Relaxed structures: RbBr4

In RbBr4, one Br atom in 24 (site 1 of 8) was replaced by Se or I. All runs used one cell of 30 atoms, in which the atoms and the lattice relaxed.

RbBr4 (P1), relaxed in r2SCAN (our DFT code):
30
Lattice="7.3182 -7.1924 -0.2318 -5.3887 1.236 -9.13 9.8837 7.3438 0.0342" pbc="T T T"
Br 8.028 -1.469 -8.175
Br 2.294 -1.52 -8.109
Br 6.444 5.774 -8.009
Br 5.959 -3.877 -6.759
Br 10.109 3.417 -6.659
Br 4.375 3.366 -6.593
Br 4.16 -5.523 -6.425
Br 2.575 1.72 -6.259
Br 8.309 1.77 -6.325
Br 6.385 -0.13 -6.172
Br 12.119 -0.079 -6.238
Br 0.651 -0.18 -6.106
Rb 9.215 -2.1 -4.876
Rb 3.481 -2.151 -4.81
Rb 7.631 5.143 -4.71
Br 6.356 -2.36 -2.848
Br 4.771 4.882 -2.682
Br 10.505 4.933 -2.747
Br 5.515 -4.752 -2.621
Br 3.931 2.491 -2.455
Br 9.665 2.542 -2.521
Br 14.44 0.197 -2.269
Br 8.706 0.146 -2.203
Br 2.972 0.096 -2.137
Br 9.184 -3.712 -0.582
Br 13.334 3.581 -0.482
Br 7.6 3.531 -0.416
Rb 7.404 -7 -0.289
Rb 11.554 0.293 -0.189
Rb 5.82 0.243 -0.123

RbBr4 (P1), relaxed in PBEsol (our DFT code):
30
Lattice="7.2213 -7.1148 -0.2158 -5.2715 1.2871 -9.0508 9.6485 7.1602 -0.0201" pbc="T T T"
Br 7.906 -1.457 -8.092
Br 2.282 -1.472 -8.013
Br 6.308 5.673 -7.954
Br 5.951 -3.749 -6.768
Br 9.976 3.396 -6.71
Br 4.353 3.381 -6.631
Br 4.174 -5.405 -6.37
Br 8.199 1.74 -6.312
Br 11.94 -0.133 -6.202
Br 2.576 1.725 -6.233
Br 6.317 -0.148 -6.123
Br 0.693 -0.163 -6.044
Rb 9.063 -2.16 -4.853
Rb 3.439 -2.175 -4.774
Rb 7.465 4.97 -4.716
Br 6.268 -2.312 -2.793
Br 4.67 4.818 -2.656
Br 10.294 4.833 -2.735
Br 5.387 -4.689 -2.57
Br 9.413 2.456 -2.512
Br 3.789 2.441 -2.433
Br 14.079 0.092 -2.313
Br 2.832 0.062 -2.156
Br 8.456 0.077 -2.235
Br 9.043 -3.717 -0.597
Br 7.445 3.413 -0.46
Br 13.068 3.428 -0.538
Rb 7.259 -6.955 -0.254
Rb 11.284 0.19 -0.196
Rb 5.661 0.175 -0.117

RbBr4 (P1), relaxed in r2SCAN+SOC (our DFT code):
30
Lattice="7.3213 -7.1744 -0.2351 -5.3946 1.225 -9.1266 9.9094 7.3473 0.0348" pbc="T T T"
Br 8.032 -1.473 -8.181
Br 2.289 -1.53 -8.114
Br 6.455 5.759 -8.013
Br 5.949 -3.878 -6.748
Br 4.371 3.354 -6.58
Br 10.115 3.411 -6.647
Br 4.143 -5.524 -6.422
Br 2.566 1.708 -6.254
Br 8.309 1.765 -6.32
Br 6.379 -0.134 -6.181
Br 12.123 -0.077 -6.247
Br 0.636 -0.192 -6.114
Rb 9.236 -2.065 -4.879
Rb 3.493 -2.122 -4.812
Rb 7.658 5.167 -4.71
Br 6.372 -2.341 -2.852
Br 4.795 4.891 -2.683
Br 10.538 4.949 -2.75
Br 5.531 -4.734 -2.621
Br 3.953 2.498 -2.452
Br 9.696 2.556 -2.519
Br 14.477 0.216 -2.261
Br 8.734 0.158 -2.194
Br 2.99 0.101 -2.128
Br 9.201 -3.699 -0.59
Br 13.366 3.591 -0.488
Br 7.623 3.533 -0.421
Rb 7.42 -6.972 -0.293
Rb 11.586 0.318 -0.192
Rb 5.843 0.26 -0.125

RbBr4 (P1), relaxed in LDA (CP2K):
30
Lattice="6.973 -6.8982 -0.3267 -5.0276 1.1576 -8.6303 9.4898 7.1215 -0.0931" pbc="T T T"
Br 7.716 -1.397 -7.891
Br 2.229 -1.472 -7.751
Br 6.231 5.575 -7.704
Br 5.883 -3.679 -6.57
Br 9.885 3.368 -6.523
Br 4.398 3.293 -6.383
Br 4.062 -5.319 -6.122
Br 8.064 1.728 -6.075
Br 11.582 -0.035 -6.04
Br 6.095 -0.109 -5.9
Br 2.576 1.654 -5.935
Br 0.607 -0.183 -5.76
Rb 8.849 -2.113 -4.796
Rb 3.362 -2.188 -4.656
Rb 7.364 4.859 -4.609
Br 6.154 -2.118 -2.77
Br 10.156 4.929 -2.723
Br 5.303 -4.542 -2.593
Br 4.669 4.855 -2.583
Br 9.305 2.505 -2.546
Br 13.782 0.19 -2.426
Br 3.817 2.431 -2.406
Br 8.294 0.116 -2.286
Br 2.807 0.041 -2.146
Br 8.832 -3.56 -0.739
Br 12.834 3.487 -0.692
Br 7.347 3.412 -0.552
Rb 7.075 -6.658 -0.359
Rb 11.077 0.389 -0.312
Rb 5.59 0.315 -0.172

I substituting for Br (site 1 of 8) in RbBr4 (P1), 1 in 24, relaxed in r2SCAN (our DFT code):
30
Lattice="7.4178 -7.3061 -0.1323 -5.4673 1.3808 -9.051 9.965 7.4042 -0.0372" pbc="T T T"
Br 8.031 -1.4 -8.128
Br 6.537 5.996 -8.041
Br 2.233 -1.433 -7.783
Br 6.024 -3.836 -6.668
Br 10.13 3.49 -6.666
Br 4.47 3.578 -6.673
Br 4.229 -5.484 -6.316
Br 8.356 1.818 -6.3
Br 12.298 0 -6.167
Br 2.603 1.951 -6.155
Br 6.416 -0.073 -6.118
I 0.604 0.036 -5.736
Rb 9.338 -2 -4.908
Rb 7.439 4.96 -4.672
Rb 3.591 -2.302 -4.576
Br 6.546 -2.453 -2.78
Br 10.507 4.933 -2.846
Br 4.651 4.938 -2.659
Br 5.671 -4.835 -2.571
Br 9.754 2.528 -2.53
Br 3.932 2.509 -2.374
Br 14.635 0.183 -2.298
Br 8.852 0.117 -2.151
Br 3.1 0.079 -2.021
Br 13.495 3.638 -0.592
Br 7.608 3.566 -0.528
Br 9.187 -3.829 -0.363
Rb 7.532 -7.117 -0.24
Rb 11.73 0.297 -0.204
Rb 5.983 0.284 -0.136

I substituting for Br (site 1 of 8) in RbBr4 (P1), 1 in 24, relaxed in PBEsol (our DFT code):
30
Lattice="7.3076 -7.1893 -0.1285 -5.349 1.4001 -9.0019 9.7537 7.2226 -0.0831" pbc="T T T"
Br 7.913 -1.388 -8.081
Br 6.399 5.88 -8.059
Br 2.249 -1.409 -7.69
Br 9.998 3.491 -6.749
Br 4.432 3.585 -6.729
Br 6.022 -3.725 -6.647
Br 4.232 -5.375 -6.284
Br 8.25 1.808 -6.332
Br 12.108 -0.037 -6.204
Br 6.35 -0.086 -6.109
Br 2.616 1.946 -6.134
I 0.67 0.025 -5.652
Rb 9.179 -2.008 -4.899
Rb 7.273 4.836 -4.734
Rb 3.565 -2.3 -4.529
Br 10.274 4.827 -2.911
Br 6.475 -2.394 -2.721
Br 4.57 4.867 -2.653
Br 9.492 2.442 -2.552
Br 5.542 -4.751 -2.541
Br 14.279 0.108 -2.357
Br 3.803 2.464 -2.338
Br 8.609 0.048 -2.167
Br 2.99 0.049 -2.001
Br 13.239 3.513 -0.684
Br 7.464 3.442 -0.572
Br 9.071 -3.803 -0.36
Rb 7.375 -7.018 -0.237
Rb 11.479 0.23 -0.216
Rb 5.835 0.236 -0.091

I substituting for Br (site 1 of 8) in RbBr4 (P1), 1 in 24, relaxed in r2SCAN+SOC (our DFT code):
30
Lattice="7.414 -7.3026 -0.1395 -5.4556 1.38 -9.0425 9.964 7.4051 -0.0487" pbc="T T T"
Br 8.037 -1.4 -8.138
Br 6.549 5.99 -8.037
Br 2.225 -1.436 -7.795
Br 6.029 -3.836 -6.674
Br 10.134 3.486 -6.66
Br 4.476 3.572 -6.668
Br 4.23 -5.485 -6.314
Br 8.356 1.811 -6.298
Br 12.3 -0.002 -6.172
Br 2.596 1.945 -6.158
Br 6.414 -0.079 -6.126
I 0.586 0.031 -5.752
Rb 9.341 -2.002 -4.917
Rb 7.448 4.95 -4.664
Rb 3.597 -2.291 -4.59
Br 6.546 -2.44 -2.789
Br 10.524 4.945 -2.848
Br 4.657 4.949 -2.661
Br 5.672 -4.825 -2.574
Br 9.764 2.537 -2.539
Br 3.936 2.517 -2.383
Br 14.637 0.19 -2.308
Br 8.854 0.126 -2.167
Br 3.097 0.085 -2.037
Br 13.502 3.64 -0.599
Br 7.615 3.571 -0.541
Br 9.181 -3.826 -0.383
Rb 7.535 -7.114 -0.24
Rb 5.984 0.291 -0.155
Rb 11.728 0.306 -0.213

I substituting for Br (site 1 of 8) in RbBr4 (P1), 1 in 24, relaxed in HSE06 (our DFT code) (doubtful: this method may have relaxed the cell to another structure than the given one):
30
Lattice="7.6097 -7.5464 0.09 -5.889 1.4241 -9.4436 10.1854 7.6051 0.2876" pbc="T T T"
Br 7.981 -1.475 -7.98
Br 6.364 6.149 -7.995
Br 1.96 -1.474 -7.852
Br 5.844 -3.998 -6.788
Br 4.243 3.659 -6.782
Br 9.979 3.595 -6.625
Br 4.13 -5.637 -6.436
Br 8.306 1.916 -6.258
Br 2.463 2.046 -6.283
Br 6.428 -0.091 -6.023
Br 12.414 -0.013 -5.928
I 0.466 0.081 -5.827
Rb 9.521 -1.829 -4.683
Rb 3.648 -2.056 -4.621
Rb 7.492 5.396 -4.509
Br 6.55 -2.721 -2.797
Br 10.609 4.9 -2.755
Br 4.6 4.872 -2.637
Br 5.764 -5.065 -2.445
Br 3.986 2.469 -2.266
Br 9.954 2.545 -2.295
Br 3.295 0.023 -1.814
Br 9.201 0.103 -1.77
Br 15.084 0.132 -1.698
Br 7.678 3.618 -0.22
Rb 0.178 0.13 -0.101
Br 13.639 3.669 -0.148
Br 9.199 -4.023 -0.043
Rb 6.217 0.215 0.032
Rb 12.057 0.182 0.19

I substituting for Br (site 1 of 8) in RbBr4 (P1), 1 in 24, relaxed in LDA (CP2K):
30
Lattice="7.0942 -7.0122 -0.2471 -5.1188 1.2853 -8.5398 9.5741 7.1523 -0.1429" pbc="T T T"
Br 7.725 -1.355 -7.86
Br 6.37 5.745 -7.655
Br 2.153 -1.413 -7.48
Br 5.936 -3.637 -6.51
Br 9.949 3.383 -6.471
Br 4.475 3.457 -6.446
Br 4.126 -5.275 -6.025
Br 8.148 1.718 -6.024
Br 6.122 -0.082 -5.861
Br 11.804 -0.022 -5.923
Br 2.595 1.845 -5.86
I 0.507 0.014 -5.432
Rb 8.979 -2.03 -4.829
Rb 3.466 -2.25 -4.473
Rb 7.255 4.654 -4.508
Br 10.212 4.878 -2.763
Br 6.33 -2.219 -2.724
Br 5.459 -4.634 -2.552
Br 4.57 4.897 -2.578
Br 9.422 2.447 -2.511
Br 13.994 0.133 -2.436
Br 3.792 2.459 -2.32
Br 8.45 0.048 -2.208
Br 2.895 0.034 -2.026
Br 7.362 3.428 -0.651
Br 13.041 3.506 -0.745
Br 8.85 -3.666 -0.575
Rb 7.198 -6.811 -0.302
Rb 11.284 0.379 -0.329
Rb 5.722 0.318 -0.207
